InBNSb (Cm)

This crystal was modelled from InGaNSb (Cm; itself made from InSb by substitution) by replacing Ga by B.

Method
The geometry is from PBE (VASP, 520 eV cutoff) under symmetry constraints. Values from the machine-learned potential PET-MAD-S 1.6 follow a separate relaxation.

Computing times, on virtual CPUs of a shared server
Method | k-points | One run
PBE (VASP) | 10×10×8 | 2.3 min on 1 CPU
r2SCAN (VASP) | 10×10×8 | 5.8 min on 2 CPUs
PET-MAD-S 1.6 | n/a | under 1 s on 1 CPU
One run is the wall time to compute the 4-atom cell from scratch, at fixed geometry with those k-points, plus any analysis of its bands, orbitals and charges, which differs between methods.

The cell's proportions changed by 43% as it relaxed. A machine-learned potential finds that this structure, once disturbed, distorts and gains at least 114 meV per atom. The density of states is a broadened average over interpolated bands, and can be 20% or more from the value at the Fermi level itself. The Fermi velocity is from interpolated bands, which at times puts it 10 to 20% too low.

Properties
Method | Formation energy (eV/atom) | Volume per atom (Å³) | Density of states at E_F (states/eV per atom) | Mean Fermi velocity (10⁵ m/s)
PBE | 0.409 | 20.12 | 0.43 | 5.5
PET-MAD-S 1.6 | 0.340 | 19.85 | n/a | n/a

It has no band gap in PBE. Local-orbital PBEsol in the program CP2K disagrees on the volume per atom, giving 18.20 Å³.

Stability
At 0 K, PET-MAD-S 1.6 finds it unstable against strain. In PBE it is unstable against its elements.

Structure
data_InBNSb
_symmetry_space_group_name_H-M 'Cm'
_symmetry_Int_Tables_number 8
_cell_length_a 4.435
_cell_length_b 6.321
_cell_length_c 6.071
_cell_angle_alpha 90
_cell_angle_beta 109.01
_cell_angle_gamma 90
loop_
_atom_site_label
_atom_site_fract_x
_atom_site_fract_y
_atom_site_fract_z
N1 0.0896 0 0.5623
B1 0.3958 0 0.5766
In1 0.6163 0 0.2592
Sb1 0.8983 0 0.8518